Magnetic moments of Ca5Fe2As6 (Pbam)

The starting structure is that of Ca5Al2Sb6 (Pbam), with Al replaced by Fe, and Sb replaced by As.

Method
VASP relaxed the atoms and the lattice in PBE, with PBE PAW potentials (Ca_pv, Fe_pv, As), a 520 eV cutoff, Gaussian smearing of 0.1 eV and 3×2×7 k-points along the computed cell's own vectors. The spins are collinear and spin–orbit coupling is left out, so no moment has an orbital part. An atom's moment is the part within a sphere round it, so the atoms' moments needn't add up to the cell's. In a test, such moments on V to Ni lay typically 0.2 to 0.4 μB from measured ordered moments. In a test, a search of spin orders like the one below ended with antiparallel spins for three in four known antiferromagnets, and with parallel ones for seven in eight ferromagnets.

Computing times, on virtual CPUs of a shared Intel Xeon server
Method | k-points | Work | Runs | Total CPU time
PBE (VASP) | 3×2×7 | 1 cell of 26 atoms, relaxed | 8 | 9.1 h
A total includes any relaxation, mostly from another method's geometry, and further runs for band edges, spin states, other properties or references, whose cells and meshes can differ.

The PBE formation energy is against the pure elements, each relaxed by the same method, and has no fitted corrections. In a test on known compounds, such values lay typically 0.05 eV per atom from measured enthalpies, and over 0.18 in one case of ten. It doesn't show whether the crystal is stable against other compounds.

Structure
The crystal is orthorhombic (Pbam). Its 26-atom cell in POSCAR format:
Ca5Fe2As6
1.0
11.4363 0 0
0 13.194 0
0 0 4.0851
Ca Fe As
10 4 12
Direct
0.0892 0.7538 0.5
0.4108 0.2538 0.5
0.3244 0.5165 0.5
0.9108 0.2462 0.5
0.5 0 0.5
0 0.5 0.5
0.1756 0.0165 0.5
0.8244 0.9835 0.5
0.6756 0.4835 0.5
0.5892 0.7462 0.5
0.1691 0.2074 0
0.8309 0.7926 0
0.6691 0.2926 0
0.3309 0.7074 0
0.8406 0.3984 0
0.1594 0.6016 0
0.6594 0.8984 0
0.3406 0.1016 0
0.3391 0.8105 0.5
0.6609 0.1895 0.5
0.8391 0.6895 0.5
0.1609 0.3105 0.5
0.5045 0.5967 0
0.4955 0.4033 0
0.0045 0.9033 0
0.9955 0.0967 0

Spin moments in μB, in the same order of atoms:
PBE: 0.02 0.02 0.02 −0.02 0.00 0.00 0.02 −0.02 −0.02 −0.02 2.83 −2.83 −2.83 2.83 −0.07 0.07 −0.07 0.07 0.03 −0.03 −0.03 0.03 0.02 −0.02 −0.02 0.02

Results
Property | Method and value
Net spin moment of the 26-atom cell | PBE gives 0.00 μB
Formation energy | PBE gives −0.773 eV/atom
Volume | PBE gives 23.71 Å³ per atom

In PBE the state given has antiparallel spins that cancel, and no gap or one of under 0.1 eV. Its spins started with sizes of 3 μB on Fe. The crystal was first relaxed from a start with parallel spins, and two other patterns of signs were then tried at that geometry. The lower lay 2 meV per atom of Fe below the first state, so it was relaxed in its turn and is the one given. The first had parallel spins, with a net moment of 13.08 μB for this cell. So small a difference leaves the true order open. The relaxation kept the symmetry of the atoms and their starting spins. Any distortions of under 0.02 Å were then averaged out.